Relaxed structures: Zn5STe4

In Zn5STe4, every Zn atom was replaced by Be, Mg or Pb. Each began in the structure of Zn5STe4, and the atoms and the lattice relaxed within its symmetry.

Zn5STe4 (R3m), relaxed in vdW-DF-cx (SIESTA):
{"group": "R3m", "cell": {"a": 4.263, "c": 52.08}, "sites": [["S", "3a", 0, 0, 0.9493], ["Te", "3a", 0, 0, 0.1516], ["Te", "3a", 0, 0, 0.3463], ["Te", "3a", 0, 0, 0.5541], ["Te", "3a", 0, 0, 0.749], ["Zn", "3a", 0, 0, 0.2026], ["Zn", "3a", 0, 0, 0.3973], ["Zn", "3a", 0, 0, 0.6055], ["Zn", "3a", 0, 0, 0.8], ["Zn", "3a", 0, 0, 0.9944]]}

Be5STe4 (R3m), relaxed in PBEsol (our DFT code):
{"group": "R3m", "cell": {"a": 3.869, "c": 47.236}, "sites": [["Be", "3a", 0, 0, 0.2025], ["Be", "3a", 0, 0, 0.3975], ["Be", "3a", 0, 0, 0.6052], ["Be", "3a", 0, 0, 0.8], ["Be", "3a", 0, 0, 0.9944], ["S", "3a", 0, 0, 0.9503], ["Te", "3a", 0, 0, 0.1513], ["Te", "3a", 0, 0, 0.3464], ["Te", "3a", 0, 0, 0.5537], ["Te", "3a", 0, 0, 0.7488]]}

Be5STe4 (R3m), relaxed in r2SCAN (our DFT code):
{"group": "R3m", "cell": {"a": 3.905, "c": 47.641}, "sites": [["Be", "3a", 0, 0, 0.0055], ["Be", "3a", 0, 0, 0.2], ["Be", "3a", 0, 0, 0.395], ["Be", "3a", 0, 0, 0.6025], ["Be", "3a", 0, 0, 0.7975], ["S", "3a", 0, 0, 0.0495], ["Te", "3a", 0, 0, 0.2512], ["Te", "3a", 0, 0, 0.4463], ["Te", "3a", 0, 0, 0.6536], ["Te", "3a", 0, 0, 0.8488]]}

Pb5STe4 (R3m), unstable to distortion according to a learned potential, relaxed in vdW-DF-cx (SIESTA):
{"group": "R3m", "cell": {"a": 4.376, "c": 76.148}, "sites": [["Pb", "3a", 0, 0, 0.1999], ["Pb", "3a", 0, 0, 0.3958], ["Pb", "3a", 0, 0, 0.6014], ["Pb", "3a", 0, 0, 0.7979], ["Pb", "3a", 0, 0, 0.9936], ["S", "3a", 0, 0, 0.9509], ["Te", "3a", 0, 0, 0.1537], ["Te", "3a", 0, 0, 0.3495], ["Te", "3a", 0, 0, 0.5557], ["Te", "3a", 0, 0, 0.7516]]}
